Relaxed structures: TaMo3

Films of TaMo3 with (100) faces were cut to different thicknesses. Each has the bulk's composition, and bare surfaces. The in-plane lattice was held at the bulk's, and all atoms relaxed.

TaMo3 (C2/m), relaxed in r2SCAN:
{"group": "C2/m", "cell": {"a": 18.315, "b": 4.493, "c": 3.187, "beta": 99.99}, "sites": [["Mo", "2b", 0, 0.5, 0], ["Mo", "2c", 0, 0, 0.5], ["Mo", "4i", 0.1256, 0.5, 0.6257], ["Mo", "4i", 0.2477, 0.5, 0.2477], ["Ta", "4i", 0.1246, 0, 0.1246]]}

TaMo3 (started in C2/m), relaxed in PBEsol (doubtful: it relaxed to a cell whose proportions differ from the given one's by over 8%):
{"group": "Immm", "cell": {"a": 3.166, "b": 4.466, "c": 17.909}, "sites": [["Mo", "2a", 0, 0, 0], ["Mo", "2c", 0, 0, 0.5], ["Mo", "4i", 0, 0, 0.2521], ["Mo", "4j", 0, 0.5, 0.1255], ["Ta", "4j", 0, 0.5, 0.3754]]}

The (100) surface of TaMo3 (C2/m), 4.7 Å film, relaxed in r2SCAN:
24
Lattice="18.0367 0.006 0 -0.0016 4.4933 0 0 0 16.1647" pbc="T T F"
Mo 4.705 0.249 6.546
Ta 6.627 2.206 6.494
Mo 17.781 0.07 6.643
Mo 2.173 2.051 6.593
Ta 11.327 2.321 6.646
Mo 9.319 0.112 6.674
Mo 16 2.526 6.655
Mo 13.254 4.307 6.719
Mo 6.799 4.476 7.93
Mo 4.463 2.291 8.008
Ta 2.286 4.383 7.966
Mo 9.015 2.251 8.082
Mo 18.034 2.254 8.082
Mo 11.232 0.027 8.235
Ta 15.745 0.119 8.199
Mo 13.568 2.211 8.157
Mo 4.777 0.195 9.446
Mo 2.031 1.977 9.51
Ta 6.704 2.181 9.519
Mo 0.25 4.433 9.522
Mo 8.712 4.39 9.491
Mo 15.858 2.451 9.571
Mo 13.326 4.253 9.619
Ta 11.404 2.296 9.671

The (100) surface of TaMo3 (C2/m), 4.7 Å film, relaxed in PBEsol:
24
Lattice="17.9096 0.0056 0 -0.0016 4.4663 0 0 0 16.1647" pbc="T T F"
Ta 6.584 2.188 6.527
Mo 17.684 0.05 6.65
Mo 4.673 0.232 6.585
Mo 2.165 2.065 6.615
Ta 11.256 2.313 6.643
Mo 9.168 0.101 6.684
Mo 15.872 2.508 6.663
Mo 13.213 4.276 6.711
Mo 4.418 2.294 8.033
Ta 2.271 4.358 7.978
Mo 6.752 4.443 7.978
Mo 8.952 2.237 8.082
Mo 13.485 2.181 8.132
Mo 17.907 2.24 8.082
Mo 11.151 0.032 8.187
Ta 15.633 0.117 8.187
Mo 4.691 0.199 9.454
Mo 2.032 1.967 9.502
Ta 6.647 2.162 9.522
Mo 15.739 2.41 9.549
Mo 0.219 4.425 9.515
Mo 8.736 4.374 9.481
Ta 11.32 2.287 9.637
Mo 13.23 4.243 9.58

The (100) surface of TaMo3 (C2/m), 6.3 Å film, relaxed in r2SCAN:
32
Lattice="18.0367 0.006 0 -0.0016 4.4933 0 0 0 17.7471" pbc="T T F"
Ta 6.58 2.191 6.536
Ta 11.452 2.195 6.537
Mo 2.295 2.452 6.619
Mo 15.736 2.456 6.619
Mo 18.032 4.274 6.596
Mo 4.808 4.37 6.615
Mo 13.221 4.376 6.614
Mo 9.013 4.48 6.695
Mo 9.015 2.227 7.996
Mo 4.417 2.259 8.049
Mo 13.614 2.263 8.049
Mo 18.033 2.291 7.995
Mo 6.803 4.444 8.039
Mo 11.226 4.446 8.037
Ta 2.209 0.069 8.057
Ta 15.822 0.073 8.058
Ta 6.803 2.185 9.69
Ta 11.227 2.186 9.689
Mo 2.208 2.303 9.708
Mo 15.822 2.307 9.71
Mo 4.594 4.487 9.698
Mo 13.434 4.49 9.698
Mo 18.034 0.033 9.751
Mo 9.014 4.462 9.752
Mo -0.002 2.267 11.052
Mo 4.202 2.377 11.132
Mo 13.826 2.376 11.133
Mo 6.716 4.295 11.128
Mo 11.312 4.297 11.128
Ta 2.432 0.062 11.212
Ta 15.596 0.064 11.21
Mo 9.015 2.478 11.151

The (100) surface of TaMo3 (C2/m), 6.3 Å film, relaxed in PBEsol:
32
Lattice="17.9096 0.0056 0 -0.0016 4.4663 0 0 0 17.7471" pbc="T T F"
Ta 6.531 2.182 6.542
Ta 11.372 2.185 6.542
Mo 2.282 2.398 6.639
Mo 15.621 2.398 6.64
Mo 17.906 4.265 6.622
Mo 4.771 4.384 6.63
Mo 13.13 4.391 6.631
Mo 8.949 4.464 6.705
Mo 8.951 2.225 8.005
Mo 17.906 2.258 8.004
Ta 2.199 0.058 8.062
Ta 15.705 0.061 8.062
Mo 4.383 2.24 8.058
Mo 13.52 2.243 8.058
Mo 6.761 4.429 8.051
Mo 11.14 4.432 8.05
Mo 17.907 0.021 9.742
Ta 6.75 2.182 9.685
Ta 11.153 2.184 9.685
Mo 2.186 2.277 9.696
Mo 15.717 2.28 9.697
Mo 4.564 4.466 9.69
Mo 8.95 4.454 9.743
Mo 13.336 4.469 9.689
Mo -0.002 2.242 11.042
Mo 4.176 2.322 11.117
Mo 13.727 2.321 11.116
Mo 8.951 2.447 11.125
Mo 6.665 4.308 11.108
Mo 11.236 4.313 11.107
Ta 2.417 0.058 11.206
Ta 15.487 0.06 11.205

The (100) surface of TaMo3 (C2/m), 7.9 Å film, relaxed in r2SCAN:
40
Lattice="18.0367 0.006 0 -0.0016 4.4933 0 0 0 19.3294" pbc="T T F"
Ta 6.616 2.248 6.537
Mo 4.788 0.006 6.597
Mo 9.351 0.011 6.639
Mo 2.184 2.25 6.618
Ta 11.245 2.254 6.551
Mo 16.116 2.256 6.583
Mo 17.773 4.499 6.568
Mo 13.275 0.004 6.67
Ta 2.231 0.003 8.023
Mo 6.775 0.004 8.001
Mo 4.416 2.25 8.005
Mo 9.03 2.252 8.031
Mo 11.293 0.007 8.137
Ta 15.754 0.008 8.075
Mo 0.038 2.248 8.081
Mo 13.55 2.254 8.067
Mo 4.539 0.004 9.613
Ta 6.751 2.251 9.607
Mo 15.765 2.254 9.632
Mo 9.015 0.005 9.665
Mo 13.491 0.007 9.717
Mo 18.034 0.008 9.665
Mo 2.264 2.249 9.698
Ta 11.278 2.253 9.723
Mo 6.737 0.004 11.192
Mo 17.99 2.255 11.249
Ta 2.276 0.003 11.254
Mo 11.255 0.007 11.328
Ta 15.799 0.008 11.307
Mo 4.479 2.25 11.262
Mo 8.998 2.251 11.299
Mo 13.613 2.254 11.324
Mo 4.755 0.006 12.66
Mo 13.242 0.004 12.732
Mo 1.913 2.248 12.746
Mo 15.845 2.254 12.711
Mo 8.678 4.493 12.69
Mo 0.255 0.005 12.761
Ta 6.784 2.25 12.778
Ta 11.413 2.256 12.793

The (100) surface of TaMo3 (C2/m), 7.9 Å film, relaxed in PBEsol:
40
Lattice="17.9096 0.0056 0 -0.0016 4.4663 0 0 0 19.3294" pbc="T T F"
Mo 4.712 0.003 6.642
Mo 17.679 0.011 6.59
Mo 2.161 2.235 6.647
Ta 6.568 2.237 6.56
Ta 11.16 2.239 6.572
Mo 16.001 2.24 6.603
Mo 9.21 0.006 6.683
Mo 13.224 0.008 6.69
Ta 2.219 0.003 8.034
Mo 6.726 0.004 8.024
Mo 4.392 2.237 8.031
Mo 8.956 2.238 8.04
Mo 11.21 0.006 8.122
Ta 15.639 0.007 8.079
Mo 0.041 2.236 8.095
Mo 13.459 2.24 8.058
Mo 4.51 0.003 9.624
Ta 6.704 2.237 9.622
Mo 15.653 2.24 9.634
Mo 8.952 0.005 9.665
Mo 13.393 0.007 9.705
Mo 17.906 0.008 9.665
Mo 2.249 2.236 9.695
Ta 11.198 2.239 9.707
Ta 2.264 0.003 11.25
Mo 6.693 0.004 11.207
Mo 17.861 2.241 11.234
Mo 11.177 0.006 11.306
Ta 15.684 0.007 11.295
Mo 4.443 2.237 11.272
Mo 8.946 2.238 11.29
Mo 13.51 2.24 11.298
Mo 4.68 0.002 12.639
Mo 8.693 0.004 12.647
Mo 0.224 0 12.739
Mo 13.191 0.007 12.688
Mo 1.9 2.237 12.726
Mo 15.741 2.241 12.682
Ta 6.741 2.238 12.757
Ta 11.334 2.24 12.77
